Orthorhombic MnHg2Ga2 from first principles

This crystal was modelled from MnHg2Sn2 (Fmmm; itself made from MnGa4 by substitution) by replacing Sn by Ga.

How was it computed?
PBEsol: plane-wave DFT (GPAW), gave the structure
MACE-MPA-0: machine-learned potential, relaxed for itself

Computing times, on virtual CPUs of a shared server
Method | k-points | One run
PBEsol (GPAW) | 8×8×8 | 1.8 min on 8 CPUs
MACE-MPA-0 | n/a | under 1 s on 1 CPU
One run is the wall time to compute the 5-atom cell from scratch, at fixed geometry with those k-points, plus any analysis of its bands, orbitals and charges, which differs between methods.

The density of states is a broadened average over interpolated bands, and can be 20% or more from the value at the Fermi level itself. The formation energy's elemental references include antiferromagnetic fcc Mn. Bulk MnHg2Ga2 was computed with parallel spins. At its relaxed geometry under PBEsol, one antiparallel start ends about 70 meV per magnetic atom lower, so the moment, gap and stability given are not the ground state's.

Where are the atoms?
The crystal is orthorhombic (Fmmm). Its primitive cell in extended XYZ format, in Å:
5
Lattice="0 4.4361 3.7771 2.9515 0 3.7771 2.9515 4.4361 0" pbc="T T T"
Mn 0 0 0
Ga 1.476 4.436 1.889
Ga 1.476 0 1.889
Hg 1.476 2.218 3.777
Hg 1.476 2.218 0

What is known of its stability?
At 0 K, MACE-MPA-0 finds no imaginary vibration in a supercell of 40 atoms. In PBEsol it is unstable against its elements.

What does the calculation predict?
Formation energy (eV/atom): PBEsol gives 0.022, MACE-MPA-0 gives 0.048
Spin moment per atom (μB): PBEsol gives 0.21
Volume per atom (Å³): PBEsol gives 19.78, MACE-MPA-0 gives 21.71
Bulk modulus (GPa): MACE-MPA-0 gives 49
Density of states at E_F (states/eV per atom): PBEsol gives 0.52

It has no band gap in PBEsol, and the states at the Fermi level are mainly Mn d.